Relaxed structures: AuAgTe4

In AuAgTe4, every Te atom was replaced by S or Se. Each began in the structure of AuAgTe4, and the atoms and the lattice relaxed within its symmetry.

AuAgTe4 (P2/c), relaxed in r2SCAN (VASP):
{"group": "P2/c", "cell": {"a": 9.005, "b": 4.605, "c": 10.245, "beta": 123.94}, "sites": [["Ag", "2e", 0, 0.0234, 0.75], ["Au", "2b", 0.5, 0.5, 0], ["Te", "4g", 0.2059, 0.4623, 0.7061], ["Te", "4g", 0.3054, 0.109, 0.543]]}

AuAgTe4 (P2/c), relaxed in vdW-DF3-opt2 (Quantum ESPRESSO):
{"group": "P2/c", "cell": {"a": 8.97, "b": 4.428, "c": 10.221, "beta": 124.21}, "sites": [["Ag", "2e", 0, 0.011, 0.75], ["Au", "2b", 0.5, 0.5, 0], ["Te", "4g", 0.1981, 0.4777, 0.7017], ["Te", "4g", 0.3103, 0.0769, 0.549]]}

AuAgSe4 (P2/c), relaxed in PBEsol (VASP):
{"group": "P2/c", "cell": {"a": 8.31, "b": 4.153, "c": 9.197, "beta": 123.02}, "sites": [["Ag", "2e", 0, 0.0005, 0.75], ["Au", "2b", 0.5, 0.5, 0], ["Se", "4g", 0.2062, 0.4571, 0.702], ["Se", "4g", 0.3037, 0.1118, 0.5504]]}

AuAgSe4 (P2/c), relaxed in vdW-DF3-opt2 (Quantum ESPRESSO):
{"group": "P2/c", "cell": {"a": 8.402, "b": 4.21, "c": 9.295, "beta": 123.03}, "sites": [["Ag", "2e", 0, 0.001, 0.75], ["Au", "2b", 0.5, 0.5, 0], ["Se", "4g", 0.2073, 0.4561, 0.7011], ["Se", "4g", 0.3041, 0.1129, 0.5506]]}
